Computed properties of Au5Cu4Ge (P4/mmm)

The starting structure is a calculated one from the Alexandria database (agm006110464).

How was it computed?
The geometry is from PBEsol (420 eV cutoff) under symmetry constraints. Values from r2SCAN follow a separate relaxation.

Computing times, on virtual CPUs of a shared AMD EPYC server
Method | k-points | One run
PBEsol | 11×11×2 | 44 s on 1 CPU
r2SCAN | 11×11×2 | 38 s on 1 CPU
HSE06 | 10×10×2 | 36 s on 8 CPUs
One run is the wall time to compute the 10-atom cell from scratch, at fixed geometry with those k-points, plus any analysis of its bands, orbitals and charges, which differs between methods.

The density of states is a broadened average over interpolated bands, and can be 20% or more from the value at the Fermi level itself.

Where are the atoms?
Tetragonal, P4/mmm (No. 123), with a = 3.105 Å, c = 15.426 Å
Cu 2g (0, 0, 0.0954), 2g (0, 0, 0.2856)
Ge 1b (0, 0, 1/2)
Au 1c (1/2, 1/2, 0), 2h (1/2, 1/2, 0.1909), 2h (1/2, 1/2, 0.3832)

What is known of its stability?
At 0 K, PBEsol finds almost no stiffness against one strain.

What does the calculation predict?
Property | PBEsol | r2SCAN
Formation energy (eV/atom) | −0.019 | 0.014
Volume per atom (Å³) | 14.87 | 15.24
Density of states at E_F (states/eV per atom) | 0.29 | 0.29
Highest phonon at Γ (cm⁻¹) | 188 | 176

It has no band gap in PBEsol. It has none in HSE06 either. The machine-learned potential SevenNet-0 has no result, as it relaxes the parent to another structure.